Relaxed structures: MgZnSeTe

In MgZnSeTe, every Mg atom was replaced by Be, Ca or Cd. Each began in the structure of MgZnSeTe, and the atoms and the lattice relaxed within its symmetry.

MgZnSeTe (R3m), relaxed in vdW-DF3-opt1 (Quantum ESPRESSO):
{"group": "R3m", "cell": {"a": 4.24, "c": 21.154}, "sites": [["Mg", "3a", 0, 0, 0.7429], ["Se", "3a", 0, 0, 0.6217], ["Te", "3a", 0, 0, 0.1306], ["Zn", "3a", 0, 0, 0.2548]]}

MgZnSeTe (R3m), relaxed in WC (GPAW):
{"group": "R3m", "cell": {"a": 4.227, "c": 21.171}, "sites": [["Mg", "3a", 0, 0, 0.7427], ["Se", "3a", 0, 0, 0.6214], ["Te", "3a", 0, 0, 0.1314], ["Zn", "3a", 0, 0, 0.2546]]}

MgZnSeTe (R3m), relaxed in PBEsol0 (VASP):
{"group": "R3m", "cell": {"a": 4.208, "c": 21.106}, "sites": [["Mg", "3a", 0, 0, 0.7426], ["Se", "3a", 0, 0, 0.6218], ["Te", "3a", 0, 0, 0.1309], ["Zn", "3a", 0, 0, 0.2546]]}

MgZnSeTe (R3m), relaxed in HSE06 (VASP):
{"group": "R3m", "cell": {"a": 4.268, "c": 21.25}, "sites": [["Mg", "3a", 0, 0, 0.7431], ["Se", "3a", 0, 0, 0.6223], ["Te", "3a", 0, 0, 0.1301], ["Zn", "3a", 0, 0, 0.2545]]}

MgZnSeTe (R3m), relaxed in AM05 (SIESTA):
{"group": "R3m", "cell": {"a": 4.283, "c": 21.315}, "sites": [["Mg", "3a", 0, 0, 0.257], ["Se", "3a", 0, 0, 0.3785], ["Te", "3a", 0, 0, 0.8694], ["Zn", "3a", 0, 0, 0.7451]]}

BeZnSeTe (R3m), relaxed in WC (GPAW):
{"group": "R3m", "cell": {"a": 3.98, "c": 19.419}, "sites": [["Be", "3a", 0, 0, 0.7449], ["Se", "3a", 0, 0, 0.6308], ["Te", "3a", 0, 0, 0.12], ["Zn", "3a", 0, 0, 0.2544]]}

BeZnSeTe (R3m), relaxed in PBEsol0 (VASP):
{"group": "R3m", "cell": {"a": 3.962, "c": 19.395}, "sites": [["Be", "3a", 0, 0, 0.7446], ["Se", "3a", 0, 0, 0.6311], ["Te", "3a", 0, 0, 0.1199], ["Zn", "3a", 0, 0, 0.2545]]}

CaZnSeTe (R3m), relaxed in PBEsol (VASP):
{"group": "R3m", "cell": {"a": 4.278, "c": 23.218}, "sites": [["Ca", "3a", 0, 0, 0.2602], ["Se", "3a", 0, 0, 0.3832], ["Te", "3a", 0, 0, 0.8594], ["Zn", "3a", 0, 0, 0.7472]]}

CaZnSeTe (R3m), relaxed in vdW-DF3-opt1 (Quantum ESPRESSO):
{"group": "R3m", "cell": {"a": 4.287, "c": 23.205}, "sites": [["Ca", "3a", 0, 0, 0.7399], ["Se", "3a", 0, 0, 0.6172], ["Te", "3a", 0, 0, 0.1401], ["Zn", "3a", 0, 0, 0.2529]]}

CaZnSeTe (R3m), relaxed in WC (GPAW):
{"group": "R3m", "cell": {"a": 4.274, "c": 23.221}, "sites": [["Ca", "3a", 0, 0, 0.2602], ["Se", "3a", 0, 0, 0.3832], ["Te", "3a", 0, 0, 0.8592], ["Zn", "3a", 0, 0, 0.7474]]}

CaZnSeTe (R3m), relaxed in r2SCAN (GPAW):
{"group": "R3m", "cell": {"a": 4.339, "c": 23.254}, "sites": [["Ca", "3a", 0, 0, 0.7403], ["Se", "3a", 0, 0, 0.617], ["Te", "3a", 0, 0, 0.1403], ["Zn", "3a", 0, 0, 0.2524]]}

CaZnSeTe (R3m), relaxed in PBEsol0 (VASP):
{"group": "R3m", "cell": {"a": 4.284, "c": 23.157}, "sites": [["Ca", "3a", 0, 0, 0.26], ["Se", "3a", 0, 0, 0.383], ["Te", "3a", 0, 0, 0.8596], ["Zn", "3a", 0, 0, 0.7474]]}

CaZnSeTe (R3m), relaxed in HSE06 (VASP):
{"group": "R3m", "cell": {"a": 4.365, "c": 23.282}, "sites": [["Ca", "3a", 0, 0, 0.2595], ["Se", "3a", 0, 0, 0.3827], ["Te", "3a", 0, 0, 0.8604], ["Zn", "3a", 0, 0, 0.7475]]}

CaZnSeTe (R3m), relaxed in AM05 (SIESTA):
{"group": "R3m", "cell": {"a": 4.343, "c": 23.235}, "sites": [["Ca", "3a", 0, 0, 0.7406], ["Se", "3a", 0, 0, 0.6174], ["Te", "3a", 0, 0, 0.1392], ["Zn", "3a", 0, 0, 0.2529]]}

CdZnSeTe (R3m), relaxed in WC (GPAW):
{"group": "R3m", "cell": {"a": 4.267, "c": 21.264}, "sites": [["Cd", "3a", 0, 0, 0.2572], ["Se", "3a", 0, 0, 0.3801], ["Te", "3a", 0, 0, 0.8678], ["Zn", "3a", 0, 0, 0.7448]]}

CdZnSeTe (R3m), relaxed in PBEsol0 (VASP):
{"group": "R3m", "cell": {"a": 4.256, "c": 21.242}, "sites": [["Cd", "3a", 0, 0, 0.7429], ["Se", "3a", 0, 0, 0.6201], ["Te", "3a", 0, 0, 0.1321], ["Zn", "3a", 0, 0, 0.2549]]}

CdZnSeTe (R3m), held on the lattice of MgZnSeTe, relaxed in PBEsol (VASP):
{"group": "R3m", "cell": {"a": 4.231, "c": 21.173}, "sites": [["Cd", "3a", 0, 0, 0.7422], ["Se", "3a", 0, 0, 0.6195], ["Te", "3a", 0, 0, 0.1327], ["Zn", "3a", 0, 0, 0.2555]]}

CdZnSeTe (R3m), held on the lattice of MgZnSeTe, relaxed in WC (GPAW):
{"group": "R3m", "cell": {"a": 4.227, "c": 21.181}, "sites": [["Cd", "3a", 0, 0, 0.7424], ["Se", "3a", 0, 0, 0.6198], ["Te", "3a", 0, 0, 0.1326], ["Zn", "3a", 0, 0, 0.2553]]}

CdZnSeTe (R3m), held on the lattice of MgZnSeTe, relaxed in PBEsol0 (VASP):
{"group": "R3m", "cell": {"a": 4.209, "c": 21.103}, "sites": [["Cd", "3a", 0, 0, 0.7424], ["Se", "3a", 0, 0, 0.6199], ["Te", "3a", 0, 0, 0.1326], ["Zn", "3a", 0, 0, 0.2552]]}

CdZnSeTe (R3m), held on the lattice of MgZnSeTe, relaxed in HSE06 (VASP):
{"group": "R3m", "cell": {"a": 4.268, "c": 21.248}, "sites": [["Cd", "3a", 0, 0, 0.7429], ["Se", "3a", 0, 0, 0.6198], ["Te", "3a", 0, 0, 0.1322], ["Zn", "3a", 0, 0, 0.2551]]}
